Relaxed structures: Sn3SSe5

In Sn3SSe5, every Sn atom was replaced by Ti, Ge or Zr. Each began in the structure of Sn3SSe5, and the atoms and the lattice relaxed within its symmetry.

Sn3SSe5 (P3m1), relaxed in rev-vdW-DF2 (VASP):
{"group": "P3m1", "cell": {"a": 3.836, "c": 18.159}, "sites": [["S", "1a", 0, 0, 0.7521], ["Se", "1a", 0, 0, 0.0849], ["Se", "1a", 0, 0, 0.4228], ["Se", "1c", "2/3", "1/3", 0.2455], ["Se", "1c", "2/3", "1/3", 0.5843], ["Se", "1c", "2/3", "1/3", 0.9077], ["Sn", "1b", "1/3", "2/3", 0.3341], ["Sn", "1b", "1/3", "2/3", 0.6725], ["Sn", "1b", "1/3", "2/3", 0.9961]]}

Ti3SSe5 (P3m1), relaxed in rev-vdW-DF2 (VASP):
{"group": "P3m1", "cell": {"a": 3.496, "c": 17.846}, "sites": [["S", "1a", 0, 0, 0.7491], ["Se", "1a", 0, 0, 0.0841], ["Se", "1a", 0, 0, 0.4211], ["Se", "1c", "2/3", "1/3", 0.2466], ["Se", "1c", "2/3", "1/3", 0.5845], ["Se", "1c", "2/3", "1/3", 0.9096], ["Ti", "1b", "1/3", "2/3", 0.3339], ["Ti", "1b", "1/3", "2/3", 0.6742], ["Ti", "1b", "1/3", "2/3", 0.9968]]}

Zr3SSe5 (P3m1), relaxed in rev-vdW-DF2 (VASP):
{"group": "P3m1", "cell": {"a": 3.747, "c": 18.268}, "sites": [["S", "1a", 0, 0, 0.7488], ["Se", "1a", 0, 0, 0.0851], ["Se", "1a", 0, 0, 0.422], ["Se", "1c", "2/3", "1/3", 0.2464], ["Se", "1c", "2/3", "1/3", 0.5836], ["Se", "1c", "2/3", "1/3", 0.9096], ["Zr", "1b", "1/3", "2/3", 0.3342], ["Zr", "1b", "1/3", "2/3", 0.6729], ["Zr", "1b", "1/3", "2/3", 0.9973]]}

Ge3SSe5 (P3m1), held on the lattice of Sn3SSe5, relaxed in rev-vdW-DF2 (VASP):
{"group": "P3m1", "cell": {"a": 3.836, "c": 18.165}, "sites": [["Ge", "1b", "1/3", "2/3", 0.279], ["Ge", "1b", "1/3", "2/3", 0.7275], ["Ge", "1b", "1/3", "2/3", 0.9952], ["S", "1a", 0, 0, 0.8037], ["Se", "1a", 0, 0, 0.0779], ["Se", "1a", 0, 0, 0.3587], ["Se", "1c", "2/3", "1/3", 0.1949], ["Se", "1c", "2/3", "1/3", 0.649], ["Se", "1c", "2/3", "1/3", 0.9142]]}
